Tetragonal In3Ga2Al2Sb7 from first principles

In3Ga2Al2Sb7 was modelled from In3Ga2Al2As7 (I-4m2; itself made from InAs by substitution) by replacing As by Sb.

Method
Structure relaxed by r2SCAN in our DFT code. Also run on that structure: the hybrid HSE06 (our DFT code).

Computing times, on virtual CPUs of a shared AMD EPYC server
Method | k-points | One run
r2SCAN (our DFT code) | 6×6×6 | 2 min on 2 CPUs
HSE06 (our DFT code) | 3×3×3 | 94 s on 2 CPUs
DD-PBE0+SOC (our DFT code) | 3×3×3 | 3.2 min on 12 CPUs
One run is the wall time to compute the 14-atom cell from scratch, at fixed geometry with those k-points, plus any analysis of its bands, orbitals and charges, which differs between methods. One run of DD-PBE0+SOC (our DFT code) leaves out the run for its permittivity.

Spin-orbit coupling is left out of the properties listed below, though the crystal holds Sb. For the thermal conductivity, force constants were fitted to randomly displaced supercells, with k-meshes of their own, for the phonons' Boltzmann equation with three-phonon, four-phonon and isotope scattering. The crystal is perfect, ordered and at its 0 K volume, and conduction and scattering by electrons are left out. With r2SCAN or PBEsol, half of about 90 measured crystals came within a fifth and nine in ten within a factor of 2, not counting the softest and most anharmonic, for which no value is given. Where a gap was too narrow for Born charges, long-range dipole forces are left out, which in tests changed a value by up to about 10%. A random alloy can conduct several times less than an ordered one, and tens of times less if its masses differ widely. A learned potential lacks long-range dipole forces, and is typically 10 to 25% from DFT.

Structure
The crystal is tetragonal (I-4m2). Its primitive cell in fractional coordinates:
a, b, c = 4.472, 4.472, 22.388 Å; α, β, γ = 95.73°, 84.27°, 90°
Al 0.3221 0.1779 0.3558
Al 0.1779 0.3221 0.6442
Ga 0.8899 0.6101 0.2203
Ga 0.6101 0.8899 0.7797
Sb 0.5767 0.4233 0.8466
Sb 0 0 0
Sb 0.4233 0.5767 0.1534
Sb 0.8561 0.1439 0.2879
Sb 0.2885 0.7115 0.423
Sb 0.7115 0.2885 0.577
Sb 0.1439 0.8561 0.7121
In 0.0382 0.4618 0.9235
In 0.4618 0.0382 0.0765
In 0.75 0.75 0.5

Properties
Property | Method and value
Band gap (eV) | r2SCAN gives 0.47, HSE06 gives 0.79
Formation energy (eV/atom) | r2SCAN gives −0.231
Volume per atom (Å³) | r2SCAN gives 31.65
Mean lattice thermal conductivity at 300 K (W/(m K)) | r2SCAN gives 11.7

In r2SCAN the gap is direct; the valence edge is mainly Sb p; the conduction edge is mainly Sb s and Ga s. VdW-DF-cx in the program VASP disagrees on the band gap, giving 0.02 eV. PBEsol in our DFT code disagrees on the band gap, giving 0.09 eV. TM in the program VASP has no result, as its relaxation didn't settle in 14 steps. mBJ in the program VASP has no result, as it failed a test of convergence.

Stability
At 0 K, r2SCAN finds no imaginary vibration at the zone centre.